CuAg2InP2O8 (C2/m)

CuAg2InP2O8 was built from Ag3InP2O8 (C2/m) by replacing 33.3% of the Ag by Cu in an ordered pattern.

Method
The geometry is from HSE06 (VASP, 520 eV cutoff) under symmetry constraints. Values from r2SCAN (VASP) and the machine-learned potential MACE-MPA-0 follow a separate relaxation.

Computing times, on virtual CPUs of a shared Intel Xeon server
Method | k-points | One run
HSE06 (VASP) | 3×3×2 | 5.1 min on 12 CPUs
r2SCAN (VASP) | 6×6×4 | 4.4 min on 6 CPUs
MACE-MPA-0 | n/a | under 1 s on 1 CPU
One run is the wall time to compute the 14-atom cell from scratch, at fixed geometry with those k-points, plus any analysis of its bands, orbitals and charges, which differs between methods. Semilocal runs correct the energies, forces and stresses of HSE06 (VASP) for a coarse k-mesh, and a single run's time leaves them out.

A machine-learned potential finds that this structure, once disturbed, distorts and gains at least 13 meV per atom. The formation energy's elemental references include orthorhombic P. The HSE06 k-mesh is coarse, which can put its gap about 0.1 eV off.

Properties
Method | Band gap (eV) | Formation energy (eV/atom) | Volume per atom (Å³) | Harmonic-mean electron mass (m_e)
HSE06 | 2.47 | −1.655 | 12.40 | n/a
r2SCAN | 1.25 | −1.722 | 12.21 | 0.608
MACE-MPA-0 | n/a | −1.636 | 12.88 | n/a

In HSE06 the gap is indirect.

Stability
At 0 K, MACE-MPA-0 finds it unstable, with imaginary vibration at the zone centre (down to 83i cm⁻¹).

Structure
The crystal is monoclinic (C2/m). Its primitive cell in fractional coordinates:
a, b, c = 5.105, 5.105, 7.391 Å; α, β, γ = 97.79°, 97.79°, 65.9°
O 0.2328 0.2328 0.445
O 0.7672 0.7672 0.555
O 0.2166 0.2166 0.0995
O 0.7834 0.7834 0.9005
O 0.7922 0.3429 0.7065
O 0.2078 0.6571 0.2935
O 0.6571 0.2078 0.2935
O 0.3429 0.7922 0.7065
P 0.3258 0.3258 0.2878
P 0.6742 0.6742 0.7122
Cu 0 0 0
Ag 0.3522 0.3522 0.8443
Ag 0.6478 0.6478 0.1557
In 0 0 0.5